Relaxed structures: CrSi2

In CrSi2, one Si atom in 18 was replaced by Ag, Cd or Au. All runs used one cell of 27 atoms, in which the atoms and the lattice relaxed.

CrSi2 (started in P6222), relaxed in PBEsol0:
{"group": "P3_212", "cell": {"a": 4.32, "c": 6.248}, "sites": [["Cr", "3a", 0.3332, 0.1666, 0], ["Si", "3a", 0.0008, 0.5004, 0], ["Si", "3a", 0.1671, 0.3341, "1/3"]]}

Ag substituting for Si in CrSi2 (P6222), 1 in 18, relaxed in r2SCAN:
27
Lattice="0 7.6551 0 6.6474 -3.8276 0.0236 -4.4545 0 -6.3147" pbc="T T T"
Cr -2.143 -0.059 -6.301
Si -2.273 2.542 -6.298
Si -2.235 5.102 -6.304
Si 1.107 -0.645 -4.209
Si -1.094 0.608 -4.204
Si 3.317 0.647 -4.176
Cr 1.103 1.91 -4.187
Si -1.15 3.207 -4.224
Si 3.303 3.207 -4.212
Si 1.077 4.442 -4.183
Cr -1.117 5.744 -4.198
Cr 3.352 -1.893 -4.073
Cr -1.159 1.935 -2.218
Si 3.343 -0.62 -2.067
Si 1.116 0.614 -2.108
Cr 3.31 1.916 -2.093
Si 1.085 3.182 -2.082
Si 3.287 4.435 -2.088
Si -1.124 4.475 -2.115
Cr 1.09 5.737 -2.104
Si -1.11 7.035 -2.079
Si 4.466 -1.285 0.006
Ag 0 1.285 0
Si 4.428 1.274 0.013
Cr 4.336 3.769 0.009
Cr 0 3.941 0
Si 0 6.393 0

Ag substituting for Si in CrSi2 (P6222), 1 in 18, relaxed in PBEsol:
27
Lattice="0 7.6547 0 6.6462 -3.8274 0.0252 -4.4553 0 -6.3108" pbc="T T T"
Cr -2.144 -0.06 -6.296
Si -2.28 2.536 -6.292
Si -2.238 5.101 -6.299
Si 1.107 -0.645 -4.203
Si -1.098 0.61 -4.202
Si 3.313 0.647 -4.172
Cr 1.102 1.907 -4.184
Si -1.152 3.205 -4.221
Si 3.304 3.206 -4.205
Si 1.079 4.443 -4.187
Cr -1.119 5.744 -4.197
Cr 3.348 -1.893 -4.069
Cr -1.157 1.934 -2.217
Si 3.343 -0.622 -2.064
Si 1.112 0.616 -2.099
Cr 3.309 1.917 -2.089
Si 1.084 3.183 -2.083
Si 3.289 4.438 -2.084
Si -1.122 4.474 -2.114
Cr 1.089 5.735 -2.101
Si -1.113 7.033 -2.081
Si 4.471 -1.291 0.006
Ag 0 1.288 0
Si 4.429 1.274 0.014
Cr 4.335 3.768 0.01
Cr 0 3.941 0
Si 0 6.402 0

Ag substituting for Si in CrSi2 (P6222), 1 in 18, relaxed in r2SCAN+rVV10:
27
Lattice="0 7.6423 0 6.6363 -3.8212 0.0233 -4.4468 0 -6.3054" pbc="T T T"
Cr -2.14 -0.058 -6.291
Si -2.269 2.537 -6.288
Si -2.232 5.094 -6.294
Si 1.106 -0.644 -4.203
Si -1.092 0.607 -4.198
Si 3.311 0.646 -4.17
Cr 1.101 1.907 -4.181
Si -1.147 3.201 -4.219
Si 3.298 3.201 -4.206
Si 1.076 4.435 -4.178
Cr -1.115 5.734 -4.192
Cr 3.347 -1.89 -4.069
Cr -1.157 1.931 -2.213
Si 3.336 -0.62 -2.064
Si 1.114 0.613 -2.105
Cr 3.304 1.913 -2.09
Si 1.083 3.177 -2.079
Si 3.281 4.428 -2.084
Si -1.122 4.467 -2.113
Cr 1.089 5.728 -2.101
Si -1.109 7.022 -2.077
Si 4.459 -1.284 0.006
Ag 0 1.283 0
Si 4.421 1.273 0.012
Cr 4.33 3.763 0.009
Cr 0 3.933 0
Si 0 6.383 0

Ag substituting for Si in CrSi2 (P6222), 1 in 18, relaxed in HSE06:
27
Lattice="0 7.6277 0 6.6143 -3.8138 0.0133 -4.4226 0 -6.2852" pbc="T T T"
Cr -2.133 -0.056 -6.273
Si -2.257 2.533 -6.273
Si -2.217 5.09 -6.279
Si 1.108 -0.639 -4.193
Si -1.073 0.595 -4.191
Si 3.307 0.652 -4.163
Cr 1.105 1.907 -4.167
Si -1.121 3.202 -4.214
Si 3.299 3.191 -4.201
Si 1.078 4.429 -4.165
Cr -1.105 5.719 -4.185
Cr 3.361 -1.89 -4.055
Cr -1.169 1.924 -2.217
Si 3.313 -0.612 -2.057
Si 1.113 0.616 -2.107
Cr 3.297 1.905 -2.086
Si 1.084 3.175 -2.079
Si 3.264 4.409 -2.081
Si -1.115 4.466 -2.109
Cr 1.087 5.721 -2.105
Si -1.107 7.005 -2.071
Si 4.449 -1.281 0.001
Ag 0 1.277 0
Si 4.409 1.277 0.007
Cr 4.324 3.757 0.001
Cr 0 3.925 0
Si 0 6.351 0

Cd substituting for Si in CrSi2 (P6222), 1 in 18, spin-polarized, relaxed in r2SCAN:
27
Lattice="0 7.6673 0 6.658 -3.8336 0.0129 -4.4513 0 -6.3425" pbc="T T T"
Cr -2.149 -0.048 -6.33
Si -2.211 2.571 -6.331
Si -2.228 5.112 -6.335
Si 1.105 -0.65 -4.244
Si -1.086 0.609 -4.229
Si 3.328 0.65 -4.21
Cr 1.101 1.919 -4.208
Si -1.137 3.224 -4.24
Si 3.311 3.202 -4.235
Si 1.065 4.435 -4.167
Cr -1.116 5.754 -4.22
Cr 3.382 -1.895 -4.104
Si 1.142 0.602 -2.162
Cr -1.175 1.938 -2.225
Si 3.344 -0.61 -2.089
Cr 3.323 1.92 -2.109
Si 1.102 3.184 -2.086
Si 3.293 4.442 -2.101
Si -1.122 4.483 -2.119
Cr 1.105 5.752 -2.122
Si -1.104 7.036 -2.094
Si 4.418 -1.262 0.002
Cd 0 1.288 0
Si 4.435 1.278 0.006
Cr 4.356 3.786 0.001
Cr 0 3.935 0
Si 0 6.35 0

Cd substituting for Si in CrSi2 (P6222), 1 in 18, spin-polarized, relaxed in PBEsol (doubtful):
27
Lattice="0 7.6607 0 6.6513 -3.8304 0.0231 -4.4565 0 -6.3377" pbc="T T T"
Si -0.025 1.276 -6.321
Si -2.227 2.564 -6.316
Cr -0.11 3.779 -6.317
Si 1.101 -0.655 -4.233
Si -1.109 0.618 -4.217
Si 3.315 0.651 -4.197
Cr 1.102 1.912 -4.204
Si -1.153 3.208 -4.223
Si 3.304 3.21 -4.224
Si 1.061 4.436 -4.163
Cr -1.122 5.752 -4.215
Cr 3.346 -1.891 -4.102
Si 1.134 0.606 -2.152
Cr -1.151 1.94 -2.212
Si 3.348 -0.623 -2.091
Cr 3.317 1.921 -2.1
Si 1.094 3.175 -2.082
Si 3.304 4.448 -2.098
Si -1.12 4.482 -2.118
Cr 1.092 5.742 -2.11
Si -1.109 7.04 -2.091
Si 4.422 -1.266 0.002
Cr 2.305 -0.052 0.002
Cd 0 1.286 0
Cr 0 3.93 0
Si 2.22 5.107 0.006
Si 0 6.351 0

Cd substituting for Si in CrSi2 (P6222), 1 in 18, spin-polarized, relaxed in r2SCAN+rVV10:
27
Lattice="0 7.654 0 6.6461 -3.827 0.013 -4.4434 0 -6.3331" pbc="T T T"
Cr -2.146 -0.047 -6.321
Si -2.209 2.566 -6.321
Si -2.224 5.103 -6.326
Si 1.104 -0.649 -4.238
Si -1.085 0.608 -4.223
Si 3.322 0.648 -4.204
Cr 1.099 1.915 -4.202
Si -1.135 3.217 -4.234
Si 3.305 3.197 -4.229
Si 1.064 4.429 -4.162
Cr -1.114 5.744 -4.214
Cr 3.374 -1.892 -4.1
Si 1.139 0.602 -2.158
Cr -1.171 1.935 -2.221
Si 3.338 -0.61 -2.086
Cr 3.317 1.917 -2.106
Si 1.099 3.178 -2.083
Si 3.288 4.435 -2.098
Si -1.119 4.475 -2.116
Cr 1.103 5.742 -2.118
Si -1.102 7.024 -2.091
Si 4.411 -1.261 0.001
Cd 0 1.286 0
Si 4.427 1.276 0.006
Cr 4.349 3.78 0.001
Cr 0 3.927 0
Si 0 6.341 0

Au substituting for Si in CrSi2 (P6222), 1 in 18, spin-polarized, relaxed in r2SCAN:
27
Lattice="0 7.6734 0 6.6573 -3.8367 0.0284 -4.4658 0 -6.3365" pbc="T T T"
Si 0.007 -1.289 -6.315
Cr -2.149 -0.067 -6.31
Si -2.243 5.114 -6.319
Si -1.161 3.225 -4.251
Si 1.096 -0.634 -4.211
Si -1.096 0.604 -4.227
Si 3.316 0.637 -4.189
Cr 1.091 1.917 -4.197
Si 3.314 3.196 -4.203
Si 1.075 4.45 -4.207
Cr -1.118 5.749 -4.21
Cr 3.367 -1.899 -4.06
Cr -1.175 1.938 -2.248
Si 3.352 -0.612 -2.057
Si 1.117 0.614 -2.102
Cr 3.309 1.912 -2.098
Si 1.096 3.203 -2.097
Si 3.288 4.441 -2.081
Si -1.125 4.473 -2.119
Cr 1.1 5.754 -2.112
Si -1.122 7.033 -2.105
Au 0 1.299 0
Si 4.435 1.278 0.011
Si 2.185 2.548 0.007
Cr 4.341 3.77 0.002
Cr 0 3.975 0
Si 0 6.434 0

Au substituting for Si in CrSi2 (P6222), 1 in 18, spin-polarized, relaxed in PBEsol (doubtful):
27
Lattice="0 7.6637 0 6.6496 -3.8318 0.0287 -4.461 0 -6.3226" pbc="T T T"
Cr -2.145 -0.063 -6.297
Si -2.287 2.542 -6.306
Si -2.243 5.11 -6.309
Si 1.099 -0.635 -4.206
Si -1.101 0.611 -4.209
Si 3.313 0.644 -4.174
Cr 1.099 1.913 -4.188
Si -1.152 3.21 -4.234
Si 3.31 3.195 -4.201
Si 1.073 4.451 -4.19
Cr -1.118 5.747 -4.207
Cr 3.353 -1.894 -4.068
Cr -1.165 1.938 -2.226
Si 3.341 -0.622 -2.059
Si 1.115 0.619 -2.103
Cr 3.307 1.915 -2.087
Si 1.09 3.197 -2.088
Si 3.289 4.443 -2.085
Si -1.125 4.476 -2.12
Cr 1.089 5.745 -2.106
Si -1.122 7.027 -2.093
Si 4.476 -1.29 0.012
Au 0 1.282 0
Si 4.432 1.278 0.015
Cr 4.334 3.769 0.003
Cr 0 3.952 0
Si 0 6.413 0

Au substituting for Si in CrSi2 (P6222), 1 in 18, spin-polarized, relaxed in r2SCAN+rVV10:
27
Lattice="0 7.6599 0 6.6457 -3.83 0.028 -4.4577 0 -6.3269" pbc="T T T"
Si 0.008 -1.287 -6.306
Cr -2.146 -0.066 -6.3
Si -2.239 5.106 -6.31
Si 1.095 -0.633 -4.205
Si -1.095 0.604 -4.22
Si 3.311 0.635 -4.183
Cr 1.09 1.914 -4.19
Si -1.157 3.218 -4.245
Si 3.308 3.19 -4.197
Si 1.073 4.443 -4.2
Cr -1.116 5.739 -4.204
Cr 3.361 -1.896 -4.056
Cr -1.172 1.934 -2.242
Si 3.345 -0.611 -2.054
Si 1.115 0.613 -2.099
Cr 3.304 1.909 -2.095
Si 1.093 3.197 -2.093
Si 3.283 4.434 -2.079
Si -1.123 4.465 -2.116
Cr 1.098 5.744 -2.109
Si -1.12 7.02 -2.102
Au 0 1.296 0
Si 4.427 1.276 0.011
Si 2.18 2.543 0.008
Cr 4.334 3.764 0.001
Cr 0 3.967 0
Si 0 6.422 0
